Relaxed structures: Ni2AuCuSn4

Films of Ni2AuCuSn4 with (10-10) faces were cut to different thicknesses. Each has the bulk's composition, and bare surfaces. The in-plane lattice was held at the bulk's, and all atoms relaxed.

The (10-10) surface of Ni2AuCuSn4 (P-3m1), 3.5 Å film, relaxed in r2SCAN:
8
Lattice="4.068 0 0 0 10.3874 0 0 0 15.3397" pbc="T T F"
Sn 0 6.72 6.569
Sn 0 1.337 6.841
Cu 2.034 0 7.67
Ni 2.034 2.561 7.667
Au 2.034 5.194 7.67
Ni 2.034 7.826 7.672
Sn 0 9.05 8.499
Sn 0 3.667 8.771

The (10-10) surface of Ni2AuCuSn4 (P-3m1), 3.5 Å film, relaxed in PBEsol:
8
Lattice="4.048 0 0 0 10.3219 0 0 0 15.3397" pbc="T T F"
Sn 0 6.677 6.599
Sn 0 1.319 6.81
Cu 2.024 0 7.67
Ni 2.024 2.536 7.655
Au 2.024 5.161 7.67
Ni 2.024 7.786 7.685
Sn 0 9.003 8.53
Sn 0 3.645 8.741

The (10-10) surface of Ni2AuCuSn4 (P-3m1), 7.0 Å film, relaxed in r2SCAN:
16
Lattice="4.068 0 0 0 10.3874 0 0 0 18.8492" pbc="T T F"
Sn 0 6.742 6.6
Sn 0 1.259 6.788
Au 2.034 5.143 7.696
Ni 2.034 2.411 7.777
Ni 2.034 7.767 7.76
Cu 2.034 10.322 7.779
Sn 0 3.647 8.732
Sn 0 9.006 8.705
Sn 2.034 1.381 10.144
Sn 2.034 6.74 10.117
Cu 0 0.065 11.07
Ni 0 2.621 11.089
Ni 0 7.976 11.072
Au 0 5.244 11.153
Sn 2.034 9.128 12.061
Sn 2.034 3.645 12.249

The (10-10) surface of Ni2AuCuSn4 (P-3m1), 7.0 Å film, relaxed in PBEsol:
16
Lattice="4.048 0 0 0 10.3219 0 0 0 18.8492" pbc="T T F"
Sn 0 6.73 6.589
Sn 0 1.278 6.8
Au 2.024 5.122 7.665
Ni 2.024 7.751 7.744
Ni 2.024 2.436 7.76
Cu 2.024 10.268 7.759
Sn 0 8.964 8.747
Sn 0 3.66 8.774
Sn 2.024 1.358 10.102
Sn 2.024 6.661 10.076
Cu 0 0.054 11.09
Ni 0 2.57 11.105
Ni 0 7.886 11.089
Au 0 5.2 11.184
Sn 2.024 9.044 12.049
Sn 2.024 3.591 12.26

The (10-10) surface of Ni2AuCuSn4 (P-3m1), 10.5 Å film, relaxed in r2SCAN:
24
Lattice="4.068 0 0 0 10.3874 0 0 0 22.3588" pbc="T T F"
Sn 0 6.771 6.529
Sn 0 1.27 6.651
Ni 2.034 2.457 7.701
Au 2.034 5.141 7.656
Ni 2.034 7.812 7.713
Cu 2.034 10.332 7.72
Sn 0 3.627 8.776
Sn 0 9.045 8.771
Sn 2.034 1.338 10.014
Sn 2.034 6.752 10.009
Cu 0 0 11.179
Ni 0 2.508 11.181
Au 0 5.194 11.179
Ni 0 7.879 11.177
Sn 2.034 3.636 12.349
Sn 2.034 9.05 12.345
Sn 0 1.343 13.588
Sn 0 6.76 13.583
Cu 2.034 0.055 14.638
Ni 2.034 2.576 14.646
Au 2.034 5.247 14.703
Ni 2.034 7.93 14.657
Sn 0 9.118 15.707
Sn 0 3.616 15.83

The (10-10) surface of Ni2AuCuSn4 (P-3m1), 10.5 Å film, relaxed in PBEsol:
24
Lattice="4.048 0 0 0 10.3219 0 0 0 22.3588" pbc="T T F"
Sn 0 6.743 6.56
Sn 0 1.284 6.677
Au 2.024 5.117 7.649
Ni 2.024 2.463 7.715
Ni 2.024 7.785 7.727
Cu 2.024 10.276 7.714
Sn 0 3.632 8.797
Sn 0 9.01 8.803
Sn 2.024 1.321 10.013
Sn 2.024 6.697 10.006
Cu 0 0 11.179
Ni 0 2.495 11.18
Au 0 5.161 11.179
Ni 0 7.827 11.178
Sn 2.024 9.001 12.346
Sn 2.024 3.625 12.352
Sn 0 1.312 13.556
Sn 0 6.69 13.562
Cu 2.024 0.046 14.645
Ni 2.024 2.537 14.632
Ni 2.024 7.858 14.644
Au 2.024 5.205 14.71
Sn 0 9.038 15.682
Sn 0 3.579 15.798
